Mg3In2 (P-3m1)

This crystal was derived from Mg3Zn2 (P-3m1) by replacing Zn by In.

Method
The geometry is from r2SCAN (our DFT code, 500 eV cutoff) under symmetry constraints. Values from PBEsol (our DFT code) follow a separate relaxation.

Computing times, on virtual CPUs of a shared AMD EPYC server
Method | k-points | One run
r2SCAN (our DFT code) | 9×9×6 | 43 s on 1 CPU
PBEsol (our DFT code) | 9×9×6 | 31 s on 1 CPU
SCAN (VASP) | 9×9×6 | not given
HSE06 (our DFT code) | 7×7×5 | 75 s on 4 CPUs
HSEsol+SOC (our DFT code) | 7×7×5 | 5.5 min on 12 CPUs
One run is the wall time to compute the 5-atom cell from scratch, at fixed geometry with those k-points, plus any analysis of its bands, orbitals and charges, which differs between methods.

A machine-learned potential finds that this structure, once disturbed, distorts and gains at least 27 meV per atom. The plasma energy is the unscreened one, from the bands' slopes on the Fermi surface, which was sampled on a fine grid of its own, and not on the k-mesh. It is not the plasmon's energy, which is shifted by transitions between bands. Among metals that have been measured, Drude fits to optical data mostly come within 10% of such values for simple and noble metals. They are up to about 40% lower for transition metals and their compounds, and lower still for strongly correlated ones. The mean over directions is a root mean square. The product ρλ of resistivity and mean free path follows from the Fermi surface alone, which was sampled on a fine grid of its own, and not on the k-mesh. It assumes one mean free path λ for all electrons, and gives neither ρ nor λ by itself. The smaller it is, the less resistivity a thin film's or wire's surfaces add. As a guide to real films it is rough: among metals that have been measured, fits to resistivity against thickness match it for some, and are larger for most, at times tenfold. The mean over directions is a harmonic one.

Structure
data_Mg3In2
_symmetry_space_group_name_H-M 'P-3m1'
_symmetry_Int_Tables_number 164
_cell_length_a 4.833
_cell_length_b 4.833
_cell_length_c 6.217
_cell_angle_alpha 90
_cell_angle_beta 90
_cell_angle_gamma 120
loop_
_atom_site_label
_atom_site_fract_x
_atom_site_fract_y
_atom_site_fract_z
Mg1 0 0 0
Mg2 0.3333 0.6667 0.3411
In1 0.6667 0.3333 0.1832

Properties
Property | r2SCAN | PBEsol
Formation energy (eV/atom) | −0.021 | 0.002
Volume per atom (Å³) | 25.15 | 24.88
Drude plasma energy (mean over directions), in eV | 5.59 | 5.78
Resistivity times mean free path, ρλ (mean over directions), in 10⁻¹⁶ Ω m² | 14.4 | 13.2

It has no band gap in r2SCAN. It has none in HSE06 or HSEsol+SOC either.

Stability
At 0 K, the machine-learned potential PET-MAD-S 1.6 finds almost no stiffness against one strain.